Computed properties of Mn2FeGa (P4/mmm)

Mn2FeGa was built from Mn2FeGe (P4/mmm) by replacing Ge by Ga.

PBEsol: plane-wave DFT (VASP), gave the structure
MACE-MPA-0: machine-learned potential, relaxed for itself

Computing times, on virtual CPUs of a shared Intel Xeon server
Method | k-points | One run
PBEsol (VASP) | 10×10×10 | not given
rMS-RPBEl (VASP) | 10×10×10 | not given
MACE-MPA-0 | n/a | under 1 s on 1 CPU
PBEsol+DMFT (w2dynamics) | 18×16×16 | 9.8 min on 8 CPUs
One run is the wall time to compute the 4-atom cell from scratch, at fixed geometry with those k-points, plus any analysis of its bands, orbitals and charges, which differs between methods. DMFT's k-points and times are for primitive cells, which can have fewer atoms, and one run covers its bands and all the iterations of its loop.

The formation energy's elemental references include antiferromagnetic fcc Mn. The anisotropy is the energy with the spins across an axis, as a mean over such directions, less that with them along it. Here that axis is the crystal's main axis of symmetry. It is the spin-orbit part alone, with no dipolar or shape energy, for a perfectly ordered crystal at 0 K, from the magnetic force theorem on a finer k-mesh than the one listed (in the first method, 17×17×20). In tests on 17 metals, PBEsol gave the measured sign for 16, but came within a factor of two for only 10. Bulk Mn2FeGa was computed with parallel spins. At its relaxed geometry under PBEsol, the lower of two antiparallel starts ends about 35 meV per magnetic atom higher, and no other order was tried.

Property | Method and value
Formation energy (eV/atom) | PBEsol gives −0.054, MACE-MPA-0 gives −0.076
Spin moment per atom (μB) | PBEsol gives 1.40
Volume per atom (Å³) | PBEsol gives 11.59, MACE-MPA-0 gives 12.76
Magnetocrystalline anisotropy (positive for an easy axis), in meV/atom | PBEsol gives 0.117

It has no band gap in PBEsol, and the states at the Fermi level are mainly Mn d and Fe d. rMS-RPBEl in the program VASP disagrees on the spin moment per atom, giving 1.78 μB. r2SCAN in the program VASP has no result, as it relaxes the crystal to another structure. Dynamical mean-field theory (PBEsol+DMFT in w2dynamics; U = 6.6 eV and J = 0.82 eV on Fe d; U = 6 eV and J = 0.76 eV on Mn d) describes the paramagnet at 600 K. Such results depend on U and J. The paramagnet is a bad metal, in which d electrons of Mn and Fe scatter too strongly to form quasiparticles, so it has no mass enhancement. It has unscreened d moments of up to 2.1 μB.

A sample of this composition has been made, with a cell that fits Pm-3m (quoted by Kundu et al., 2017).

At 0 K, PBEsol finds no imaginary vibration at the zone centre.

The crystal is tetragonal (P4/mmm). Its primitive cell in extended XYZ format, in Å:
4
Lattice="3.8148 0 0 0 3.8148 0 0 0 3.1869" pbc="T T T"
Mn 0 1.907 1.593
Mn 1.907 0 1.593
Fe 0 0 0
Ga 1.907 1.907 0